Hf3In2Al (P4/mmm)

Hf3In2Al was built from Sc3In2Al (P4/mmm) by replacing Sc by Hf.

r2SCAN: meta-GGA DFT (our DFT code), gave the structure
HSE06: hybrid DFT (our DFT code), relaxed for itself

Computing times, on virtual CPUs of a shared AMD EPYC server
Method | k-points | One run
r2SCAN (our DFT code) | 12×12×3 | 50 s on 1 CPU
r2SCAN+SOC (our DFT code) | 12×12×3 | 51 s on 2 CPUs
rMS-RPBEl (VASP) | 12×12×3 | not given
HSEsol (our DFT code) | 10×10×3 | 30 s on 6 CPUs
HSE06 (our DFT code) | 10×10×3 | 31 s on 6 CPUs
One run is the wall time to compute the 6-atom cell from scratch, at fixed geometry with those k-points, plus any analysis of its bands, orbitals and charges, which differs between methods.

The plasma energy is the unscreened one, from the bands' slopes on the Fermi surface, which was sampled on a fine grid of its own, and not on the k-mesh. It is not the plasmon's energy, which is shifted by transitions between bands. Among metals that have been measured, Drude fits to optical data mostly come within 10% of such values for simple and noble metals. They are up to about 40% lower for transition metals and their compounds, and lower still for strongly correlated ones. The mean over directions is a root mean square, and can be far from the value in any one direction: here the values in the basal plane and along c differ by a factor of up to 1.9. Spin-orbit coupling can matter with Hf: in tests on metals with 5d elements, it lowered the plasma energy by 5% typically and 17% at most. The resistivity is only the part that phonons cause in a perfect, ordered crystal, by the Boltzmann equation with harmonic phonons and no thermal expansion. In tests, half of 74 compounds measured 1.1 to 2 times r2SCAN's value, or 1.2 to 2.1 times PBEsol's, in part from their defects. A quarter measured more, carbides often several times as much, and a few about a third less than was computed. Spin-orbit coupling is left out, and can matter with Hf: in tests with Ta, W, Re, Ir and Pt, leaving it out put the resistivity 4 to 36% low. The mean over directions is the inverse of the mean conductivity, and is near a polycrystal's value. HSE06 tends to make a metal's bands too wide and its moments too large, so a GGA is often nearer to measurement.

The crystal is tetragonal (P4/mmm). Its primitive cell in JSON:
{"lattice_angstrom": [[3.0741, 0.0, 0.0], [0.0, 3.0741, 0.0], [0.0, 0.0, 12.9574]], "species": ["Al", "Hf", "Hf", "Hf", "In", "In"], "fractional": [[0.5, 0.5, 0.5], [0.0, 0.0, 0.0], [0.0, 0.0, 0.3478], [0.0, 0.0, 0.6522], [0.5, 0.5, 0.1722], [0.5, 0.5, 0.8278]]}

At 0 K, r2SCAN finds no imaginary vibration in a supercell of 192 atoms.

Formation energy (eV/atom): r2SCAN gives −0.308, HSE06 gives −0.287
Volume per atom (Å³): r2SCAN gives 20.41, HSE06 gives 20.59
Resistivity from phonons at 300 K (mean over directions), in μΩ cm: r2SCAN gives 16.5
Drude plasma energy (mean over directions), in eV: r2SCAN gives 4.89

It has no band gap in r2SCAN, and the states at the Fermi level are mainly Hf d. It has none in HSEsol or HSE06 either.